Computed properties of LaY2IrO7 (Cmcm)

This crystal was built from La3IrO7 (Cmcm) by replacing 66.7% of the La by Y in an ordered pattern.

Method
Our DFT code relaxed the cell in r2SCAN, with our DFT code's soft PAW datasets, plane waves to 500 eV, Gaussian smearing of 0.1 eV. A copy was also relaxed with PBEsol (our DFT code) and the machine-learned potential SevenNet-0.

Computing times, on virtual CPUs of a shared AMD EPYC server
Method | k-points | One run
r2SCAN (our DFT code) | 5×5×4 | 2.2 min on 2 CPUs
r2SCAN (VASP) | 5×5×4 | not given
PBEsol (our DFT code) | 5×5×4 | 2.4 min on 1 CPU
r2SCAN+rVV10 (our DFT code) | 5×5×4 | 72 s on 2 CPUs
r2SCAN-L (VASP) | 5×5×4 | not given
HISS (our DFT code) | 5×5×4 | 2.7 min on 12 CPUs
HSE06 (our DFT code) | 5×5×4 | 92 s on 12 CPUs
SevenNet-0 | n/a | under 1 s on 1 CPU
One run is the wall time to compute the 22-atom cell from scratch, at fixed geometry with those k-points, plus any analysis of its bands, orbitals and charges, which differs between methods.

r2SCAN often misses the gap of magnetic compounds like this one. Bulk LaY2IrO7 was computed with parallel spins. At its relaxed geometry under PBEsol, one antiparallel start ends within 15 meV per magnetic atom, so the true order is left open.

Structure
The crystal is orthorhombic (Cmcm). Its primitive cell in POSCAR format:
LaY2IrO7
1.0
5.2953 -3.7006 0
5.2953 3.7006 0
0 0 7.4718
O La Y Ir
14 2 4 2
Direct
0.5974 0.4026 0.25
0.4026 0.5974 0.75
0.1224 0.1613 0.25
0.8776 0.8387 0.75
0.1613 0.1224 0.75
0.8387 0.8776 0.25
0.8153 0.4455 0.5351
0.1847 0.5545 0.4649
0.1847 0.5545 0.0351
0.8153 0.4455 0.9649
0.4455 0.8153 0.4649
0.5545 0.1847 0.5351
0.5545 0.1847 0.9649
0.4455 0.8153 0.0351
0 0 0
0 0 0.5
0.9345 0.5156 0.25
0.0655 0.4844 0.75
0.5156 0.9345 0.75
0.4844 0.0655 0.25
0.5 0.5 0
0.5 0.5 0.5

Properties
Property | r2SCAN | PBEsol | SevenNet-0
Formation energy (eV/atom) | −2.940 | −2.752 | −2.708
Spin moment per atom (μB) | 0.18 | 0.18 | n/a
Volume per atom (Å³) | 13.31 | 13.07 | 13.65
Bulk modulus (GPa) | n/a | n/a | 138

It has no band gap in r2SCAN, and the states at the Fermi level are mainly Ir d and O p.

Stability
At 0 K, SevenNet-0 finds no imaginary vibration at the zone centre.